Relaxed structures: Hf2ZrC2N

In Hf2ZrC2N, every Zr atom was replaced by Ti, Nb or Ta. Each began in the structure of Hf2ZrC2N, and the atoms and the lattice relaxed within its symmetry.

Hf2NbC2N (P3m1), relaxed in PBE (VASP):
{"group": "P3m1", "cell": {"a": 3.239, "c": 7.897}, "sites": [["C", "1b", "1/3", "2/3", 0.8271], ["C", "1c", "2/3", "1/3", 0.1725], ["Hf", "1a", 0, 0, 0.995], ["Hf", "1b", "1/3", "2/3", 0.3335], ["N", "1a", 0, 0, 0.4994], ["Nb", "1c", "2/3", "1/3", 0.6725]]}

Hf2NbC2N (P3m1), relaxed in r2SCAN (our DFT code):
{"group": "P3m1", "cell": {"a": 3.229, "c": 7.872}, "sites": [["C", "1b", "1/3", "2/3", 0.8255], ["C", "1c", "2/3", "1/3", 0.173], ["Hf", "1a", 0, 0, 0.9943], ["Hf", "1b", "1/3", "2/3", 0.3328], ["N", "1a", 0, 0, 0.5014], ["Nb", "1c", "2/3", "1/3", 0.6731]]}

Hf2TaC2N (P3m1), relaxed in PBE (VASP):
{"group": "P3m1", "cell": {"a": 3.231, "c": 7.875}, "sites": [["C", "1b", "1/3", "2/3", 0.8228], ["C", "1c", "2/3", "1/3", 0.1723], ["Hf", "1a", 0, 0, 0.9953], ["Hf", "1b", "1/3", "2/3", 0.3321], ["N", "1a", 0, 0, 0.5047], ["Ta", "1c", "2/3", "1/3", 0.6727]]}

Hf2NbC2N (P3m1), held on the lattice of Hf2ZrC2N, relaxed in PBEsol (our DFT code):
{"group": "P3m1", "cell": {"a": 3.251, "c": 7.953}, "sites": [["C", "1b", "1/3", "2/3", 0.825], ["C", "1c", "2/3", "1/3", 0.1724], ["Hf", "1a", 0, 0, 0.9946], ["Hf", "1b", "1/3", "2/3", 0.3332], ["N", "1a", 0, 0, 0.5024], ["Nb", "1c", "2/3", "1/3", 0.6724]]}

Hf2NbC2N (P3m1), held on the lattice of Hf2ZrC2N, relaxed in PBE (VASP):
{"group": "P3m1", "cell": {"a": 3.278, "c": 8.024}, "sites": [["C", "1b", "1/3", "2/3", 0.8271], ["C", "1c", "2/3", "1/3", 0.1729], ["Hf", "1a", 0, 0, 0.9946], ["Hf", "1b", "1/3", "2/3", 0.3327], ["N", "1a", 0, 0, 0.4988], ["Nb", "1c", "2/3", "1/3", 0.6738]]}

Hf2NbC2N (P3m1), held on the lattice of Hf2ZrC2N, relaxed in r2SCAN (our DFT code):
{"group": "P3m1", "cell": {"a": 3.273, "c": 8.015}, "sites": [["C", "1b", "1/3", "2/3", 0.8254], ["C", "1c", "2/3", "1/3", 0.1736], ["Hf", "1a", 0, 0, 0.9938], ["Hf", "1b", "1/3", "2/3", 0.3318], ["N", "1a", 0, 0, 0.5007], ["Nb", "1c", "2/3", "1/3", 0.6746]]}
